Crystal record: B3GaP4 (P3m1)

B3GaP4 was derived from In3GaP4 (P3m1; itself made from InP by substitution) by replacing In by B.

r2SCAN: meta-GGA DFT, gave the structure
PBEsol: plane-wave DFT, relaxed for itself
MACE-MPA-0: machine-learned potential, relaxed for itself
HSE06: hybrid DFT, relaxed for itself

Computing times, on virtual CPUs of a shared Intel Xeon server
Method | k-points | One run
r2SCAN | 13×13×4 | 1.7 min on 1 CPU
PBEsol | 13×13×4 | 1.8 min on 1 CPU
r2SCAN+D4+SOC | 13×13×4 | 4.8 min on 1 CPU
HSE06 | 12×12×4 | 65 s on 6 CPUs
HISS+SOC | 12×12×4 | 4.7 min on 16 CPUs
MACE-MPA-0 | n/a | under 1 s on 1 CPU
One run is the wall time to compute the 8-atom cell from scratch, at fixed geometry with those k-points, plus any analysis of its bands, orbitals and charges, which differs between methods.

The formation energy's elemental references include orthorhombic P. The hardness isn't simulated, but is estimated as 0.151 times the shear modulus, by Teter's empirical rule. In tests on known covalent crystals, that was typically within 20% of the measured hardness, and at times 50% off. It leaves out the hardening of real samples by alloying, dopants and other defects. The density of states is a broadened average over interpolated bands, and can be 20% or more from the value at the Fermi level itself.

Trigonal, P3m1 (No. 156), with a = 3.337 Å, c = 11.277 Å
P 1c (2/3, 1/3, 0.4441), 1b (1/3, 2/3, 0.2109), 1c (2/3, 1/3, 0.9092), 1b (1/3, 2/3, 0.6780)
Ga 1b (1/3, 2/3, 0.0046)
B 1c (2/3, 1/3, 0.2671), 1c (2/3, 1/3, 0.7346), 1b (1/3, 2/3, 0.5015)

Property | r2SCAN | PBEsol | MACE-MPA-0 | HSE06
Formation energy (eV/atom) | −0.275 | −0.231 | −0.219 | −0.268
Volume per atom (Å³) | 13.59 | 13.36 | 13.44 | 13.52
Bulk modulus (GPa) | n/a | 133 | 126 | 140
Vickers hardness estimate (GPa) | n/a | 14.5 | 10.0 | 18.2
Density of states at E_F (states/eV per atom) | 0.06 | 0.11 | n/a | n/a
Shear modulus (GPa) | n/a | 96 | 66 | 121
Debye temperature from elasticity (K) | n/a | 724 | 609 | 811

It has no band gap in r2SCAN.

At 0 K, r2SCAN finds no imaginary vibration at the zone centre.